Relaxed structures: Sn2Ge2SeTe3

In Sn2Ge2SeTe3, every Ge atom was replaced by Zn, Cd, Hg or Pb. Each began in the structure of Sn2Ge2SeTe3, and the atoms and the lattice relaxed within its symmetry.

Sn2Ge2SeTe3 (I4/mmm), unstable to distortion according to a learned potential, relaxed in PBEsol (VASP):
{"group": "I4/mmm", "cell": {"a": 6.019, "c": 12.098}, "sites": [["Ge", "4e", 0, 0, 0.2409], ["Se", "2a", 0, 0, 0], ["Sn", "4c", 0, 0.5, 0], ["Te", "2b", 0, 0, 0.5], ["Te", "4d", 0, 0.5, 0.25]]}

Sn2Zn2SeTe3 (I4/mmm), unstable to distortion according to a learned potential, relaxed in PBEsol (VASP):
{"group": "I4/mmm", "cell": {"a": 5.876, "c": 11.983}, "sites": [["Se", "2a", 0, 0, 0], ["Sn", "4c", 0, 0.5, 0], ["Te", "2b", 0, 0, 0.5], ["Te", "4d", 0, 0.5, 0.25], ["Zn", "4e", 0, 0, 0.2368]]}

Sn2Cd2SeTe3 (I4/mmm), unstable to distortion according to a learned potential, relaxed in PBEsol (VASP):
{"group": "I4/mmm", "cell": {"a": 6.036, "c": 12.205}, "sites": [["Cd", "4e", 0, 0, 0.2393], ["Se", "2a", 0, 0, 0], ["Sn", "4c", 0, 0.5, 0], ["Te", "2b", 0, 0, 0.5], ["Te", "4d", 0, 0.5, 0.25]]}

Sn2Hg2SeTe3 (I4/mmm), unstable to distortion according to a learned potential, relaxed in PBEsol (VASP):
{"group": "I4/mmm", "cell": {"a": 6.009, "c": 12.32}, "sites": [["Hg", "4e", 0, 0, 0.2423], ["Se", "2a", 0, 0, 0], ["Sn", "4c", 0, 0.5, 0], ["Te", "2b", 0, 0, 0.5], ["Te", "4d", 0, 0.5, 0.25]]}

Sn2Pb2SeTe3 (I4/mmm), unstable to distortion according to a learned potential, relaxed in r2SCAN (VASP):
{"group": "I4/mmm", "cell": {"a": 6.39, "c": 12.719}, "sites": [["Pb", "4e", 0, 0, 0.2397], ["Se", "2a", 0, 0, 0], ["Sn", "4c", 0, 0.5, 0], ["Te", "2b", 0, 0, 0.5], ["Te", "4d", 0, 0.5, 0.25]]}

Sn2Cd2SeTe3 (I4/mmm), held on the lattice of Sn2Ge2SeTe3, relaxed in r2SCAN (VASP):
{"group": "I4/mmm", "cell": {"a": 6.088, "c": 12.244}, "sites": [["Cd", "4e", 0, 0, 0.239], ["Se", "2a", 0, 0, 0], ["Sn", "4c", 0, 0.5, 0], ["Te", "2b", 0, 0, 0.5], ["Te", "4d", 0, 0.5, 0.25]]}

Sn2Cd2SeTe3 (I4/mmm), held on the lattice of Sn2Ge2SeTe3, relaxed in PBEsol (VASP):
{"group": "I4/mmm", "cell": {"a": 6.019, "c": 12.107}, "sites": [["Cd", "4e", 0, 0, 0.2399], ["Se", "2a", 0, 0, 0], ["Sn", "4c", 0, 0.5, 0], ["Te", "2b", 0, 0, 0.5], ["Te", "4d", 0, 0.5, 0.25]]}
